ScAl2Te4 (Imma)

ScAl2Te4 was modelled from ScIn2S4 (Imma) by replacing S by Te, then replacing In by Al.

Method
Structure relaxed by r2SCAN in the program VASP. Relaxed separately: PBEsol (GPAW) and the machine-learned potential PET-MAD-S 1.6.

Computing times, on virtual CPUs of a shared Intel Xeon server
Method | k-points | One run
r2SCAN (VASP) | 5×5×5 | not given
PBEsol (GPAW) | 5×5×5 | 2.9 min on 6 CPUs
PET-MAD-S 1.6 | n/a | under 1 s on 1 CPU
One run is the wall time to compute the 14-atom cell from scratch, at fixed geometry with those k-points, plus any analysis of its bands, orbitals and charges, which differs between methods.

The density of states is a broadened average over interpolated bands, and can be 20% or more from the value at the Fermi level itself.

Structure
The crystal is orthorhombic (Imma). Its primitive cell in extended XYZ format, in Å:
14
Lattice="-4.1461 5.9704 -4.1537 4.1461 5.9704 4.1537 4.1461 -5.9704 -4.1537" pbc="T T T"
Te 0 2.869 -4.183
Te 4.146 3.102 0.03
Te 4.146 -3.102 -4.124
Te 0 9.072 -0.03
Te 1.96 0.074 -6.23
Te 2.186 5.897 2.077
Te 2.186 6.044 -2.077
Te 1.96 -0.074 -2.077
Sc 2.073 2.985 2.077
Sc 2.073 -2.985 -2.077
Al 0 0 -4.154
Al 0 0 0
Al 4.146 1.464 -2.077
Al 0 4.506 -2.077

Properties
Formation energy (eV/atom): r2SCAN gives −0.733, PBEsol gives −0.599, PET-MAD-S 1.6 gives −0.778
Volume per atom (Å³): r2SCAN gives 29.38, PBEsol gives 28.51, PET-MAD-S 1.6 gives 29.54
Bulk modulus (GPa): PET-MAD-S 1.6 gives 48
Density of states within 0.4 eV of E_F (states/eV per atom): r2SCAN gives 0.38, PBEsol gives 0.38

It has no band gap in r2SCAN.

Stability
At 0 K, PET-MAD-S 1.6 finds no imaginary vibration at the zone centre.